Relaxed structures: Y2NiSi2

The outermost plane of Y on both faces of a (001) film of Y2NiSi2 was replaced by La, Tb or Lu. The film has 10 atoms in its cell. They relaxed, at the in-plane lattice that an earlier step gave it.

A (001) film of Y2NiSi2, about 9 Å thick (on the ordered crystal's own axes), relaxed in PBEsol (VASP):
10
Lattice="4.1365 0 0 -2.0683 5.0738 0 0 0 19.8792" pbc="T T F"
Y 2.068 3.76 6.473
Si 2.068 0.663 6.65
Y 0 1.547 8.442
Ni 0 4.446 8.656
Si 2.068 3.659 9.402
Si 2.068 1.06 10.477
Ni 0 0.273 11.223
Y 0 3.172 11.437
Si 2.068 4.056 13.23
Y 2.068 0.958 13.406

A (001) film of Y2NiSi2, about 9 Å thick (on the ordered crystal's own axes), with La for the outermost Y, relaxed in PBEsol (VASP):
10
Lattice="4.1365 0 0 -2.0683 5.0738 0 0 0 19.9322" pbc="T T F"
La 2.068 3.727 6.278
Si 2.068 0.669 6.748
Y 0 1.558 8.495
Ni 0 4.474 8.74
Si 2.068 3.636 9.379
Si 2.068 1.083 10.554
Ni 0 0.245 11.192
Y 0 3.16 11.437
Si 2.068 4.05 13.184
La 2.068 0.992 13.654

A (001) film of Y2NiSi2, about 9 Å thick (on the ordered crystal's own axes), with Lu for the outermost Y, relaxed in PBEsol (VASP):
10
Lattice="4.1365 0 0 -2.0683 5.0738 0 0 0 19.9322" pbc="T T F"
Lu 2.068 3.782 6.592
Si 2.068 0.646 6.653
Y 0 1.542 8.449
Ni 0 4.433 8.68
Si 2.068 3.653 9.451
Si 2.068 1.066 10.481
Ni 0 0.286 11.252
Y 0 3.177 11.483
Lu 2.068 0.937 13.34
Si 2.068 4.073 13.279
